Tetragonal Ho2CoGa10 from first principles

The starting structure is that of Ce2NiGa10 (I4/mmm), with Ce replaced by Ho, and Ni replaced by Co.

Method
VASP relaxed the atoms and the lattice in PBE, with PBE PAW potentials (Co, Ga_d, Ho_3), a 520 eV cutoff, Gaussian smearing of 0.1 eV and 6×6×6 k-points along the computed cell's own vectors. The spins are collinear and spin–orbit coupling is left out, so no moment has an orbital part. An atom's moment is the part within a sphere round it, so the atoms' moments needn't add up to the cell's.

Computing times, on virtual CPUs of a shared Intel Xeon server
Method | k-points | Work | Runs | Total CPU time
PBE (VASP) | 6×6×6 | 1 cell of 13 atoms, relaxed | 7 | 14 h
A total includes any relaxation, mostly from another method's geometry, and further runs for band edges, spin states, other properties or references, whose cells and meshes can differ.

A machine-learned potential finds that the relaxed structure, once disturbed, distorts and gains about 10 meV per atom or more. The 4f electrons of Ho are frozen in the core, as in Ho³⁺, so no computed moment includes theirs. By Hund's rules the free ion has 10 μB, from spin and orbit together, and a crystal's field can lower that. The PBE formation energy is against the pure elements, each relaxed by the same method, and has no fitted corrections. In a test on known compounds, such values lay typically 0.05 eV per atom from measured enthalpies, and over 0.18 in one case of ten. It doesn't show whether the crystal is stable against other compounds.

Results
Net spin moment of the 13-atom cell, without the 4f electrons of Ho: PBE gives 0.00 μB
Formation energy: PBE gives −0.346 eV/atom
Volume: PBE gives 18.83 Å³ per atom

In PBE the state given has no atom with a moment of 0.1 μB or more, and no gap or one of under 0.1 eV. Its spins started with sizes of 2.5 μB on Co. The crystal was first relaxed from a start with parallel spins, and two other patterns of signs were then tried at that geometry. Both ended with much the same moments as the first. An order that wasn't tried may lie lower. The relaxation kept the symmetry of the atoms and their starting spins. Any distortions of under 0.02 Å were then averaged out.

Structure
The crystal is tetragonal, I4/mmm (No. 139), with a = 4.217 Å, c = 27.532 Å. These and the sites are of the conventional cell, and the computed one has 13 atoms.

Element | Site | Position | Spin moment in PBE, without the 4f electrons of Ho (μB)
Co | 2b | 0, 0, 1/2 | 0.00
Ga | 4e | 0, 0, 0.1938 | 0.00
Ga | 4d | 0, 1/2, 1/4 | 0.00
Ga | 8g | 0, 1/2, 0.0469 | 0.00
Ga | 4e | 0, 0, 0.1056 | 0.00
Ho | 4e | 0, 0, 0.3699 | 0.00